Relaxed structures: Ba3LaO4

Films of Ba3LaO4 with (100) faces were cut to different thicknesses. Each has the bulk's composition, and bare surfaces. Indices refer to the conventional cell of the ordered crystal (I4/mmm). The in-plane lattice was held at the bulk's, and all atoms relaxed.

Ba3LaO4 (I4/mmm), relaxed in PBEsol:
{"group": "I4/mmm", "cell": {"a": 5.359, "c": 10.821}, "sites": [["Ba", "2a", 0, 0, 0], ["Ba", "4d", 0, 0.5, 0.25], ["La", "2b", 0, 0, 0.5], ["O", "4c", 0, 0.5, 0], ["O", "4e", 0, 0, 0.279]]}

Ba3LaO4 (I4/mmm), relaxed in r2SCAN+D4:
{"group": "I4/mmm", "cell": {"a": 5.405, "c": 10.896}, "sites": [["Ba", "2a", 0, 0, 0], ["Ba", "4d", 0, 0.5, 0.25], ["La", "2b", 0, 0, 0.5], ["O", "4c", 0, 0.5, 0], ["O", "4e", 0, 0, 0.2788]]}

The (100) surface of Ba3LaO4 (I4/mmm), 5.4 Å film, relaxed in r2SCAN:
16
Lattice="10.9226 0 0 0 5.4176 0 0 0 15.6793" pbc="T T F"
Ba 5.461 2.709 6.267
Ba 2.644 0 6.365
Ba 8.279 0 6.365
La 0 2.709 6.713
O 5.461 0 6.766
O 2.419 2.709 6.777
O 8.503 2.709 6.777
O 0 0 6.925
O 5.461 2.709 8.754
O 3.042 0 8.902
O 7.881 0 8.902
O 0 2.709 8.913
La 5.461 0 8.966
Ba 2.818 2.709 9.315
Ba 8.105 2.709 9.315
Ba 0 0 9.412

The (100) surface of Ba3LaO4 (I4/mmm), 5.4 Å film, relaxed in PBEsol:
16
Lattice="10.8215 0 0 0 5.3586 0 0 0 15.6793" pbc="T T F"
Ba 5.411 2.679 6.307
Ba 2.622 0 6.4
Ba 8.199 0 6.4
La 0 2.679 6.718
O 5.411 0 6.781
O 2.421 2.679 6.779
O 8.4 2.679 6.779
O 0 0 6.917
O 5.411 2.679 8.762
O 2.99 0 8.9
O 7.832 0 8.9
O 0 2.679 8.899
La 5.411 0 8.961
Ba 2.788 2.679 9.279
Ba 8.033 2.679 9.279
Ba 0 0 9.372

The (100) surface of Ba3LaO4 (I4/mmm), 5.4 Å film, relaxed in r2SCAN+D4:
16
Lattice="10.8957 0 0 0 5.4046 0 0 0 15.6793" pbc="T T F"
Ba 5.448 2.702 6.269
Ba 2.64 0 6.362
Ba 8.256 0 6.362
La 0 2.702 6.709
O 5.448 0 6.769
O 2.417 2.702 6.777
O 8.478 2.702 6.777
O 0 0 6.922
O 5.448 2.702 8.757
O 3.03 0 8.902
O 7.865 0 8.902
O 0 2.702 8.91
La 5.448 0 8.97
Ba 2.808 2.702 9.317
Ba 8.088 2.702 9.317
Ba 0 0 9.41

The (100) surface of Ba3LaO4 (I4/mmm), 8.0 Å film, relaxed in r2SCAN:
24
Lattice="10.9226 0 0 0 5.4176 0 0 0 18.3586" pbc="T T F"
Ba 2.669 0 6.303
Ba 8.253 0 6.303
Ba 5.461 2.709 6.373
O 0 0 6.562
O 2.357 2.709 6.566
O 8.565 2.709 6.566
La 0 2.709 6.657
O 5.461 0 6.813
Ba 0 0 9.179
O 2.951 0 9.179
La 5.461 0 9.179
O 7.972 0 9.179
O 0 2.709 9.179
Ba 2.79 2.709 9.179
O 5.461 2.709 9.179
Ba 8.133 2.709 9.179
O 5.461 0 11.545
La 0 2.709 11.702
O 0 0 11.796
O 2.357 2.709 11.792
O 8.565 2.709 11.792
Ba 5.461 2.709 11.985
Ba 2.669 0 12.055
Ba 8.253 0 12.055

The (100) surface of Ba3LaO4 (I4/mmm), 8.0 Å film, relaxed in PBEsol:
24
Lattice="10.8215 0 0 0 5.3586 0 0 0 18.3586" pbc="T T F"
Ba 2.641 0 6.405
Ba 8.18 0 6.405
Ba 5.411 2.679 6.452
O 0 0 6.574
O 2.348 2.679 6.569
O 8.473 2.679 6.569
La 0 2.679 6.697
O 5.411 0 6.825
Ba 0 0 9.179
O 2.914 0 9.179
La 5.411 0 9.179
O 7.908 0 9.179
O 0 2.679 9.179
Ba 2.75 2.679 9.179
O 5.411 2.679 9.179
Ba 8.071 2.679 9.179
O 5.411 0 11.533
La 0 2.679 11.662
O 0 0 11.785
O 2.348 2.679 11.789
O 8.473 2.679 11.789
Ba 5.411 2.679 11.906
Ba 2.641 0 11.953
Ba 8.18 0 11.953

The (100) surface of Ba3LaO4 (I4/mmm), 8.0 Å film, relaxed in r2SCAN+D4:
24
Lattice="10.8957 0 0 0 5.4046 0 0 0 18.3586" pbc="T T F"
Ba 2.666 0 6.303
Ba 8.229 0 6.303
Ba 5.448 2.702 6.371
O 0 0 6.563
O 2.357 2.702 6.567
O 8.539 2.702 6.567
La 0 2.702 6.657
O 5.448 0 6.815
Ba 0 0 9.179
O 2.943 0 9.179
La 5.448 0 9.179
O 7.953 0 9.179
O 0 2.702 9.179
Ba 2.783 2.702 9.179
O 5.448 2.702 9.179
Ba 8.113 2.702 9.179
O 5.448 0 11.544
La 0 2.702 11.702
O 0 0 11.795
O 2.357 2.702 11.791
O 8.539 2.702 11.791
Ba 5.448 2.702 11.987
Ba 2.666 0 12.055
Ba 8.229 0 12.055

The (100) surface of Ba3LaO4 (I4/mmm), 10.7 Å film, relaxed in r2SCAN:
32
Lattice="10.9226 0 0 0 5.4176 0 0 0 21.0379" pbc="T T F"
Ba 2.664 0 6.31
Ba 8.259 0 6.31
Ba 5.461 2.709 6.323
La 0 2.709 6.641
O 2.376 2.709 6.588
O 8.546 2.709 6.588
O 0 0 6.657
O 5.461 0 6.774
O 5.461 2.709 8.923
O 2.99 0 9.018
La 5.461 0 9.028
O 7.932 0 9.018
O 0 2.709 8.983
Ba 0 0 9.232
Ba 2.763 2.709 9.188
Ba 8.16 2.709 9.188
Ba 5.461 2.709 11.806
Ba 2.699 0 11.85
Ba 8.224 0 11.85
La 0 2.709 12.009
O 2.471 2.709 12.02
O 8.451 2.709 12.02
O 0 0 12.115
O 5.461 0 12.054
O 0 2.709 14.264
O 3.085 0 14.45
La 5.461 0 14.397
O 7.838 0 14.45
O 5.461 2.709 14.381
Ba 0 0 14.715
Ba 2.797 2.709 14.728
Ba 8.125 2.709 14.728

The (100) surface of Ba3LaO4 (I4/mmm), 10.7 Å film, relaxed in PBEsol:
32
Lattice="10.8215 0 0 0 5.3586 0 0 0 21.0379" pbc="T T F"
Ba 2.645 0 6.404
Ba 8.176 0 6.404
Ba 5.411 2.679 6.415
O 2.359 2.679 6.613
O 8.463 2.679 6.613
O 0 0 6.684
La 0 2.679 6.704
O 5.411 0 6.806
O 2.956 0 9.03
O 7.865 0 9.03
O 0 2.679 9.035
O 5.411 2.679 8.951
La 5.411 0 9.075
Ba 2.732 2.679 9.212
Ba 8.089 2.679 9.212
Ba 0 0 9.255
Ba 2.679 0 11.826
Ba 8.143 0 11.826
Ba 5.411 2.679 11.783
O 5.411 0 12.003
La 0 2.679 11.963
O 2.455 2.679 12.008
O 8.367 2.679 12.008
O 0 0 12.087
O 0 2.679 14.232
La 5.411 0 14.334
O 3.052 0 14.425
O 7.769 0 14.425
O 5.411 2.679 14.354
Ba 0 0 14.623
Ba 2.766 2.679 14.634
Ba 8.056 2.679 14.634

The (100) surface of Ba3LaO4 (I4/mmm), 10.7 Å film, relaxed in r2SCAN+D4:
32
Lattice="10.8957 0 0 0 5.4046 0 0 0 21.0379" pbc="T T F"
Ba 2.661 0 6.313
Ba 8.235 0 6.313
Ba 5.448 2.702 6.331
La 0 2.702 6.646
O 2.376 2.702 6.593
O 8.52 2.702 6.593
O 0 0 6.66
O 5.448 0 6.781
O 5.448 2.702 8.931
O 2.981 0 9.023
La 5.448 0 9.038
O 7.915 0 9.023
O 0 2.702 8.989
Ba 0 0 9.234
Ba 2.755 2.702 9.193
Ba 8.141 2.702 9.193
Ba 2.693 0 11.845
Ba 8.203 0 11.845
Ba 5.448 2.702 11.803
O 5.448 0 12.049
La 0 2.702 12
O 2.467 2.702 12.015
O 8.429 2.702 12.015
O 0 0 12.106
O 0 2.702 14.257
O 3.072 0 14.445
La 5.448 0 14.392
O 7.824 0 14.445
O 5.448 2.702 14.378
Ba 0 0 14.707
Ba 2.787 2.702 14.725
Ba 8.109 2.702 14.725

The (100) surface of Ba3LaO4 (I4/mmm), 13.4 Å film, relaxed in r2SCAN:
40
Lattice="10.9226 0 0 0 5.4176 0 0 0 23.7172" pbc="T T F"
Ba 2.685 0 6.304
Ba 8.238 0 6.304
Ba 5.461 2.709 6.366
O 2.366 2.709 6.548
O 8.557 2.709 6.548
O 0 0 6.577
La 0 2.709 6.622
O 5.461 0 6.805
O 2.986 0 9.022
O 7.936 0 9.022
O 0 2.709 9.01
O 5.461 2.709 8.99
La 5.461 0 9.113
Ba 0 0 9.197
Ba 2.76 2.709 9.167
Ba 8.162 2.709 9.167
O 0 0 11.859
Ba 2.732 0 11.859
O 5.461 0 11.859
Ba 8.19 0 11.859
La 0 2.709 11.859
O 2.411 2.709 11.859
Ba 5.461 2.709 11.859
O 8.511 2.709 11.859
Ba 0 0 14.52
Ba 2.76 2.709 14.55
Ba 8.162 2.709 14.55
La 5.461 0 14.605
O 2.986 0 14.696
O 7.936 0 14.696
O 0 2.709 14.707
O 5.461 2.709 14.727
O 5.461 0 16.912
O 0 0 17.14
La 0 2.709 17.095
O 2.366 2.709 17.169
O 8.557 2.709 17.169
Ba 2.685 0 17.413
Ba 8.238 0 17.413
Ba 5.461 2.709 17.351

The (100) surface of Ba3LaO4 (I4/mmm), 13.4 Å film, relaxed in PBEsol:
40
Lattice="10.8215 0 0 0 5.3586 0 0 0 23.7172" pbc="T T F"
Ba 2.664 0 6.413
Ba 8.158 0 6.413
Ba 5.411 2.679 6.465
O 0 0 6.63
O 2.352 2.679 6.591
O 8.47 2.679 6.591
La 0 2.679 6.698
O 5.411 0 6.848
O 2.95 0 9.041
O 7.871 0 9.041
O 5.411 2.679 9.019
O 0 2.679 9.062
Ba 0 0 9.235
La 5.411 0 9.161
Ba 2.735 2.679 9.208
Ba 8.086 2.679 9.208
O 0 0 11.859
Ba 2.712 0 11.859
O 5.411 0 11.859
Ba 8.11 0 11.859
La 0 2.679 11.859
O 2.394 2.679 11.859
Ba 5.411 2.679 11.859
O 8.428 2.679 11.859
Ba 0 0 14.483
Ba 2.735 2.679 14.509
Ba 8.086 2.679 14.509
La 5.411 0 14.556
O 2.95 0 14.676
O 7.871 0 14.676
O 0 2.679 14.655
O 5.411 2.679 14.699
O 5.411 0 16.869
La 0 2.679 17.019
O 0 0 17.087
O 2.352 2.679 17.126
O 8.47 2.679 17.126
Ba 2.664 0 17.304
Ba 8.158 0 17.304
Ba 5.411 2.679 17.252

The (100) surface of Ba3LaO4 (I4/mmm), 13.4 Å film, relaxed in r2SCAN+D4:
40
Lattice="10.8957 0 0 0 5.4046 0 0 0 23.7172" pbc="T T F"
Ba 2.682 0 6.309
Ba 8.214 0 6.309
Ba 5.448 2.702 6.373
O 0 0 6.584
La 0 2.702 6.629
O 2.365 2.702 6.555
O 8.531 2.702 6.555
O 5.448 0 6.812
O 2.978 0 9.026
O 7.918 0 9.026
O 0 2.702 9.017
O 5.448 2.702 8.997
La 5.448 0 9.12
Ba 0 0 9.202
Ba 2.754 2.702 9.174
Ba 8.142 2.702 9.174
O 0 0 11.859
Ba 2.726 0 11.859
O 5.448 0 11.859
Ba 8.169 0 11.859
La 0 2.702 11.859
O 2.408 2.702 11.859
Ba 5.448 2.702 11.859
O 8.488 2.702 11.859
Ba 0 0 14.515
Ba 2.754 2.702 14.543
Ba 8.142 2.702 14.543
La 5.448 0 14.597
O 2.978 0 14.691
O 7.918 0 14.691
O 0 2.702 14.701
O 5.448 2.702 14.72
O 5.448 0 16.906
O 0 0 17.133
La 0 2.702 17.088
O 2.365 2.702 17.162
O 8.531 2.702 17.162
Ba 5.448 2.702 17.345
Ba 2.682 0 17.408
Ba 8.214 0 17.408
